Relaxed structures: LaAuGa6

Hydrostatic pressure was applied to LaAuGa6. The atoms and the lattice relaxed at each pressure.

LaAuGa6 (P4/mmm), relaxed in optB88-vdW (VASP):
{"group": "P4/mmm", "cell": {"a": 4.58, "c": 7.727}, "sites": [["Au", "1b", 0, 0, 0.5], ["Ga", "2h", 0.5, 0.5, 0.158], ["Ga", "4i", 0, 0.5, 0.321], ["La", "1a", 0, 0, 0]]}

LaAuGa6 (P4/mmm), relaxed in HSE12s (our DFT code):
{"group": "P4/mmm", "cell": {"a": 4.528, "c": 7.778}, "sites": [["Au", "1b", 0, 0, 0.5], ["Ga", "2h", 0.5, 0.5, 0.1568], ["Ga", "4i", 0, 0.5, 0.3243], ["La", "1a", 0, 0, 0]]}

LaAuGa6 (P4/mmm), at 5 GPa, relaxed in r2SCAN (our DFT code):
{"group": "P4/mmm", "cell": {"a": 4.433, "c": 7.599}, "sites": [["Au", "1b", 0, 0, 0.5], ["Ga", "2h", 0.5, 0.5, 0.1568], ["Ga", "4i", 0, 0.5, 0.322], ["La", "1a", 0, 0, 0]]}

LaAuGa6 (P4/mmm), at 5 GPa, relaxed in PBEsol (our DFT code):
{"group": "P4/mmm", "cell": {"a": 4.401, "c": 7.566}, "sites": [["Au", "1b", 0, 0, 0.5], ["Ga", "2h", 0.5, 0.5, 0.156], ["Ga", "4i", 0, 0.5, 0.3208], ["La", "1a", 0, 0, 0]]}

LaAuGa6 (P4/mmm), at 5 GPa, relaxed in optB88-vdW (VASP):
{"group": "P4/mmm", "cell": {"a": 4.479, "c": 7.604}, "sites": [["Au", "1b", 0, 0, 0.5], ["Ga", "2h", 0.5, 0.5, 0.1573], ["Ga", "4i", 0, 0.5, 0.3201], ["La", "1a", 0, 0, 0]]}

LaAuGa6 (P4/mmm), at 5 GPa, relaxed in r2SCAN+SOC (our DFT code):
{"group": "P4/mmm", "cell": {"a": 4.425, "c": 7.607}, "sites": [["Au", "1b", 0, 0, 0.5], ["Ga", "2h", 0.5, 0.5, 0.1566], ["Ga", "4i", 0, 0.5, 0.3223], ["La", "1a", 0, 0, 0]]}

LaAuGa6 (P4/mmm), at 5 GPa, relaxed in TM (VASP):
{"group": "P4/mmm", "cell": {"a": 4.413, "c": 7.527}, "sites": [["Au", "1b", 0, 0, 0.5], ["Ga", "2h", 0.5, 0.5, 0.1565], ["Ga", "4i", 0, 0.5, 0.3204], ["La", "1a", 0, 0, 0]]}

LaAuGa6 (P4/mmm), at 5 GPa, relaxed in HSE06 (our DFT code):
{"group": "P4/mmm", "cell": {"a": 4.436, "c": 7.65}, "sites": [["Au", "1b", 0, 0, 0.5], ["Ga", "2h", 0.5, 0.5, 0.1561], ["Ga", "4i", 0, 0.5, 0.3229], ["La", "1a", 0, 0, 0]]}

LaAuGa6 (P4/mmm), at 5 GPa, relaxed in HSE12s (our DFT code):
{"group": "P4/mmm", "cell": {"a": 4.438, "c": 7.662}, "sites": [["Au", "1b", 0, 0, 0.5], ["Ga", "2h", 0.5, 0.5, 0.1562], ["Ga", "4i", 0, 0.5, 0.3232], ["La", "1a", 0, 0, 0]]}

LaAuGa6 (P4/mmm), at 10 GPa, relaxed in r2SCAN (our DFT code):
{"group": "P4/mmm", "cell": {"a": 4.365, "c": 7.51}, "sites": [["Au", "1b", 0, 0, 0.5], ["Ga", "2h", 0.5, 0.5, 0.1563], ["Ga", "4i", 0, 0.5, 0.3211], ["La", "1a", 0, 0, 0]]}

LaAuGa6 (P4/mmm), at 10 GPa, relaxed in PBEsol (our DFT code):
{"group": "P4/mmm", "cell": {"a": 4.335, "c": 7.476}, "sites": [["Au", "1b", 0, 0, 0.5], ["Ga", "2h", 0.5, 0.5, 0.1555], ["Ga", "4i", 0, 0.5, 0.3199], ["La", "1a", 0, 0, 0]]}

LaAuGa6 (P4/mmm), at 10 GPa, relaxed in optB88-vdW (VASP):
{"group": "P4/mmm", "cell": {"a": 4.403, "c": 7.509}, "sites": [["Au", "1b", 0, 0, 0.5], ["Ga", "2h", 0.5, 0.5, 0.1567], ["Ga", "4i", 0, 0.5, 0.3194], ["La", "1a", 0, 0, 0]]}

LaAuGa6 (P4/mmm), at 10 GPa, relaxed in r2SCAN+SOC (our DFT code):
{"group": "P4/mmm", "cell": {"a": 4.358, "c": 7.521}, "sites": [["Au", "1b", 0, 0, 0.5], ["Ga", "2h", 0.5, 0.5, 0.156], ["Ga", "4i", 0, 0.5, 0.3214], ["La", "1a", 0, 0, 0]]}

LaAuGa6 (P4/mmm), at 10 GPa, relaxed in HSE06 (our DFT code):
{"group": "P4/mmm", "cell": {"a": 4.36, "c": 7.573}, "sites": [["Au", "1b", 0, 0, 0.5], ["Ga", "2h", 0.5, 0.5, 0.1553], ["Ga", "4i", 0, 0.5, 0.3217], ["La", "1a", 0, 0, 0]]}

LaAuGa6 (P4/mmm), at 10 GPa, relaxed in HSE12s (our DFT code):
{"group": "P4/mmm", "cell": {"a": 4.364, "c": 7.581}, "sites": [["Au", "1b", 0, 0, 0.5], ["Ga", "2h", 0.5, 0.5, 0.1555], ["Ga", "4i", 0, 0.5, 0.3221], ["La", "1a", 0, 0, 0]]}

LaAuGa6 (P4/mmm), at 15 GPa, relaxed in r2SCAN (our DFT code):
{"group": "P4/mmm", "cell": {"a": 4.309, "c": 7.437}, "sites": [["Au", "1b", 0, 0, 0.5], ["Ga", "2h", 0.5, 0.5, 0.1558], ["Ga", "4i", 0, 0.5, 0.3203], ["La", "1a", 0, 0, 0]]}

LaAuGa6 (P4/mmm), at 15 GPa, relaxed in PBEsol (our DFT code):
{"group": "P4/mmm", "cell": {"a": 4.28, "c": 7.403}, "sites": [["Au", "1b", 0, 0, 0.5], ["Ga", "2h", 0.5, 0.5, 0.1551], ["Ga", "4i", 0, 0.5, 0.3191], ["La", "1a", 0, 0, 0]]}

LaAuGa6 (P4/mmm), at 15 GPa, relaxed in optB88-vdW (VASP):
{"group": "P4/mmm", "cell": {"a": 4.341, "c": 7.43}, "sites": [["Au", "1b", 0, 0, 0.5], ["Ga", "2h", 0.5, 0.5, 0.1562], ["Ga", "4i", 0, 0.5, 0.3187], ["La", "1a", 0, 0, 0]]}

LaAuGa6 (P4/mmm), at 15 GPa, relaxed in r2SCAN+SOC (our DFT code):
{"group": "P4/mmm", "cell": {"a": 4.299, "c": 7.453}, "sites": [["Au", "1b", 0, 0, 0.5], ["Ga", "2h", 0.5, 0.5, 0.1554], ["Ga", "4i", 0, 0.5, 0.3205], ["La", "1a", 0, 0, 0]]}

LaAuGa6 (P4/mmm), at 15 GPa, relaxed in TM (VASP):
{"group": "P4/mmm", "cell": {"a": 4.269, "c": 7.441}, "sites": [["Au", "1b", 0, 0, 0.5], ["Ga", "2h", 0.5, 0.5, 0.1538], ["Ga", "4i", 0, 0.5, 0.3211], ["La", "1a", 0, 0, 0]]}

LaAuGa6 (P4/mmm), at 15 GPa, relaxed in HSE06 (our DFT code):
{"group": "P4/mmm", "cell": {"a": 4.296, "c": 7.514}, "sites": [["Au", "1b", 0, 0, 0.5], ["Ga", "2h", 0.5, 0.5, 0.1545], ["Ga", "4i", 0, 0.5, 0.3206], ["La", "1a", 0, 0, 0]]}

LaAuGa6 (P4/mmm), at 15 GPa, relaxed in HSE12s (our DFT code):
{"group": "P4/mmm", "cell": {"a": 4.3, "c": 7.522}, "sites": [["Au", "1b", 0, 0, 0.5], ["Ga", "2h", 0.5, 0.5, 0.1547], ["Ga", "4i", 0, 0.5, 0.3211], ["La", "1a", 0, 0, 0]]}

LaAuGa6 (P4/mmm), at 20 GPa, relaxed in r2SCAN (our DFT code):
{"group": "P4/mmm", "cell": {"a": 4.257, "c": 7.381}, "sites": [["Au", "1b", 0, 0, 0.5], ["Ga", "2h", 0.5, 0.5, 0.1553], ["Ga", "4i", 0, 0.5, 0.3195], ["La", "1a", 0, 0, 0]]}

LaAuGa6 (P4/mmm), at 20 GPa, relaxed in PBEsol (our DFT code):
{"group": "P4/mmm", "cell": {"a": 4.23, "c": 7.348}, "sites": [["Au", "1b", 0, 0, 0.5], ["Ga", "2h", 0.5, 0.5, 0.1546], ["Ga", "4i", 0, 0.5, 0.3183], ["La", "1a", 0, 0, 0]]}

LaAuGa6 (P4/mmm), at 20 GPa, relaxed in optB88-vdW (VASP):
{"group": "P4/mmm", "cell": {"a": 4.289, "c": 7.365}, "sites": [["Au", "1b", 0, 0, 0.5], ["Ga", "2h", 0.5, 0.5, 0.1558], ["Ga", "4i", 0, 0.5, 0.318], ["La", "1a", 0, 0, 0]]}

LaAuGa6 (P4/mmm), at 20 GPa, relaxed in r2SCAN+SOC (our DFT code):
{"group": "P4/mmm", "cell": {"a": 4.247, "c": 7.402}, "sites": [["Au", "1b", 0, 0, 0.5], ["Ga", "2h", 0.5, 0.5, 0.1548], ["Ga", "4i", 0, 0.5, 0.3197], ["La", "1a", 0, 0, 0]]}

LaAuGa6 (P4/mmm), at 20 GPa, relaxed in HSE06 (our DFT code):
{"group": "P4/mmm", "cell": {"a": 4.246, "c": 7.452}, "sites": [["Au", "1b", 0, 0, 0.5], ["Ga", "2h", 0.5, 0.5, 0.154], ["Ga", "4i", 0, 0.5, 0.3199], ["La", "1a", 0, 0, 0]]}

LaAuGa6 (P4/mmm), at 20 GPa, relaxed in HSE12s (our DFT code):
{"group": "P4/mmm", "cell": {"a": 4.249, "c": 7.462}, "sites": [["Au", "1b", 0, 0, 0.5], ["Ga", "2h", 0.5, 0.5, 0.1541], ["Ga", "4i", 0, 0.5, 0.3204], ["La", "1a", 0, 0, 0]]}
